Relaxed structures: GaAlN2

Films of GaAlN2 with (010) faces were cut to different thicknesses. Each has the bulk's composition, and bare surfaces. Indices refer to the conventional cell of the ordered crystal (Cm). On the hexagonal axes of the simpler crystal in which Al and Ga aren't told apart, (010) is of the type {11-20}. The in-plane lattice was held at the bulk's, and all atoms relaxed.

The (010) surface of GaAlN2 (Cm), 4.7 Å film, relaxed in r2SCAN (VASP):
24
Lattice="10.1872 0.0016 0 -0.0013 5.4451 0 0 0 16.1477" pbc="T T F"
N 4.379 0.891 6.492
N 9.552 0.964 6.503
N 1.899 4.524 6.464
N 6.938 4.516 6.531
Ga 7.726 0.744 6.648
Ga 0.079 4.693 6.647
Al 2.611 0.729 6.67
Al 5.164 4.728 6.672
N 1.872 1.756 8.074
Ga 5.04 1.833 8.074
Al 10.144 1.836 8.074
N 6.987 1.858 8.074
Ga 2.509 3.597 8.074
Al 7.578 3.629 8.074
N 9.49 3.597 8.074
N 4.462 3.68 8.074
Al 2.611 0.729 9.478
Ga 7.726 0.744 9.5
Ga 0.079 4.693 9.501
Al 5.164 4.728 9.475
N 9.552 0.964 9.645
N 6.938 4.516 9.617
N 4.379 0.891 9.656
N 1.899 4.524 9.684

The (010) surface of GaAlN2 (Cm), 6.3 Å film, relaxed in r2SCAN (VASP):
32
Lattice="10.1872 0.0016 0 -0.0013 5.4451 0 0 0 17.7216" pbc="T T F"
N 4.377 0.881 6.508
N 9.554 0.943 6.501
N 1.902 4.541 6.462
N 6.932 4.531 6.554
Al 2.615 0.73 6.722
Ga 7.737 0.743 6.693
Ga 0.085 4.685 6.687
Al 5.17 4.734 6.734
Ga 5.059 1.839 8.006
Al 10.165 1.836 8.004
Ga 2.527 3.602 8.004
Al 7.6 3.618 8.012
N 1.883 1.768 8.07
N 6.999 1.849 8.071
N 9.5 3.594 8.055
N 4.474 3.681 8.09
N 9.569 0.959 9.631
Al 2.507 0.895 9.71
N 4.407 0.871 9.667
Ga 7.621 0.881 9.718
N 6.976 4.491 9.652
N 1.905 4.571 9.651
Al 5.07 4.557 9.718
Ga 10.152 4.562 9.715
Al 0.077 2.011 10.987
Ga 5.179 1.964 11.034
Ga 2.643 3.465 11.029
Al 7.708 3.453 11
N 1.839 1.807 11.167
N 9.47 3.604 11.214
N 4.46 3.664 11.221
N 6.996 1.819 11.259

The (010) surface of GaAlN2 (Cm), 7.9 Å film, relaxed in r2SCAN (VASP):
40
Lattice="10.1872 0.0016 0 -0.0013 5.4451 0 0 0 19.2955" pbc="T T F"
N 4.38 0.881 6.496
N 9.56 0.946 6.514
N 1.905 4.537 6.463
N 6.939 4.531 6.55
Al 2.618 0.731 6.707
Ga 7.741 0.744 6.679
Ga 0.09 4.686 6.677
Al 5.172 4.733 6.711
Ga 5.055 1.827 8.022
Al 10.166 1.829 8.035
Ga 2.53 3.608 8.023
Al 7.597 3.63 8.034
N 1.885 1.77 8.069
N 6.999 1.86 8.056
N 9.5 3.589 8.054
N 4.478 3.673 8.071
Al 2.518 0.896 9.648
N 4.422 0.884 9.648
Ga 7.628 0.905 9.648
N 9.591 0.971 9.648
N 1.921 4.547 9.648
Al 5.082 4.549 9.648
N 6.997 4.49 9.648
Ga 10.157 4.544 9.648
N 1.885 1.77 11.226
N 6.999 1.86 11.239
N 9.5 3.589 11.241
N 4.478 3.673 11.224
Ga 5.055 1.827 11.274
Al 10.166 1.829 11.26
Ga 2.53 3.608 11.273
Al 7.597 3.63 11.261
Al 2.618 0.731 12.588
Ga 7.741 0.744 12.617
Ga 0.09 4.686 12.619
Al 5.172 4.733 12.584
N 6.939 4.531 12.745
N 4.38 0.881 12.799
N 9.56 0.946 12.781
N 1.905 4.537 12.833
